Relaxed structures: Rb2LiScF6

In Rb2LiScF6, every Sc atom was replaced by Al or Lu. Each began in the structure of Rb2LiScF6, and the atoms and the lattice relaxed within its symmetry.

Rb2LiScF6 (Fm-3m), relaxed in HSE06 (VASP):
{"group": "Fm-3m", "cell": {"a": 8.387}, "sites": [["F", "24e", 0, 0, 0.2577], ["Li", "4a", 0, 0, 0], ["Rb", "8c", 0.25, 0.25, 0.25], ["Sc", "4b", 0, 0, 0.5]]}

Rb2LiScF6 (Fm-3m), relaxed in PBEsol (VASP):
{"group": "Fm-3m", "cell": {"a": 8.292}, "sites": [["F", "24e", 0, 0, 0.2559], ["Li", "4a", 0, 0, 0], ["Rb", "8c", 0.25, 0.25, 0.25], ["Sc", "4b", 0, 0, 0.5]]}

Rb2LiScF6 (Fm-3m), relaxed in LDA (GPAW):
{"group": "Fm-3m", "cell": {"a": 8.103}, "sites": [["F", "24e", 0, 0, 0.254], ["Li", "4a", 0, 0, 0], ["Rb", "8c", 0.25, 0.25, 0.25], ["Sc", "4b", 0, 0, 0.5]]}

Rb2LiAlF6 (Fm-3m), relaxed in HSE06 (VASP):
{"group": "Fm-3m", "cell": {"a": 8.139}, "sites": [["Al", "4b", 0, 0, 0.5], ["F", "24e", 0, 0, 0.2744], ["Li", "4a", 0, 0, 0], ["Rb", "8c", 0.25, 0.25, 0.25]]}

Rb2LiAlF6 (Fm-3m), relaxed in PBEsol (VASP):
{"group": "Fm-3m", "cell": {"a": 8.06}, "sites": [["Al", "4b", 0, 0, 0.5], ["F", "24e", 0, 0, 0.2717], ["Li", "4a", 0, 0, 0], ["Rb", "8c", 0.25, 0.25, 0.25]]}

Rb2LiAlF6 (Fm-3m), relaxed in LDA (GPAW):
{"group": "Fm-3m", "cell": {"a": 7.896}, "sites": [["Al", "4b", 0, 0, 0.5], ["F", "24e", 0, 0, 0.2689], ["Li", "4a", 0, 0, 0], ["Rb", "8c", 0.25, 0.25, 0.25]]}

Rb2LiLuF6 (Fm-3m), relaxed in PBEsol (VASP):
{"group": "Fm-3m", "cell": {"a": 8.458}, "sites": [["F", "24e", 0, 0, 0.2482], ["Li", "4a", 0, 0, 0], ["Lu", "4b", 0, 0, 0.5], ["Rb", "8c", 0.25, 0.25, 0.25]]}

Rb2LiLuF6 (Fm-3m), relaxed in r2SCAN (VASP):
{"group": "Fm-3m", "cell": {"a": 8.456}, "sites": [["F", "24e", 0, 0, 0.2473], ["Li", "4a", 0, 0, 0], ["Lu", "4b", 0, 0, 0.5], ["Rb", "8c", 0.25, 0.25, 0.25]]}

Rb2LiLuF6 (Fm-3m), relaxed in LDA (GPAW):
{"group": "Fm-3m", "cell": {"a": 8.266}, "sites": [["F", "24e", 0, 0, 0.2457], ["Li", "4a", 0, 0, 0], ["Lu", "4b", 0, 0, 0.5], ["Rb", "8c", 0.25, 0.25, 0.25]]}

Rb2LiLuF6 (Fm-3m), held on the lattice of Rb2LiScF6, relaxed in HSE06 (VASP):
{"group": "Fm-3m", "cell": {"a": 8.388}, "sites": [["F", "24e", 0, 0, 0.2462], ["Li", "4a", 0, 0, 0], ["Lu", "4b", 0, 0, 0.5], ["Rb", "8c", 0.25, 0.25, 0.25]]}

Rb2LiLuF6 (Fm-3m), held on the lattice of Rb2LiScF6, relaxed in PBEsol (VASP):
{"group": "Fm-3m", "cell": {"a": 8.292}, "sites": [["F", "24e", 0, 0, 0.2449], ["Li", "4a", 0, 0, 0], ["Lu", "4b", 0, 0, 0.5], ["Rb", "8c", 0.25, 0.25, 0.25]]}

Rb2LiLuF6 (Fm-3m), held on the lattice of Rb2LiScF6, relaxed in r2SCAN (VASP):
{"group": "Fm-3m", "cell": {"a": 8.297}, "sites": [["F", "24e", 0, 0, 0.2442], ["Li", "4a", 0, 0, 0], ["Lu", "4b", 0, 0, 0.5], ["Rb", "8c", 0.25, 0.25, 0.25]]}

Rb2LiLuF6 (Fm-3m), held on the lattice of Rb2LiScF6, relaxed in LDA (GPAW):
{"group": "Fm-3m", "cell": {"a": 8.103}, "sites": [["F", "24e", 0, 0, 0.2426], ["Li", "4a", 0, 0, 0], ["Lu", "4b", 0, 0, 0.5], ["Rb", "8c", 0.25, 0.25, 0.25]]}
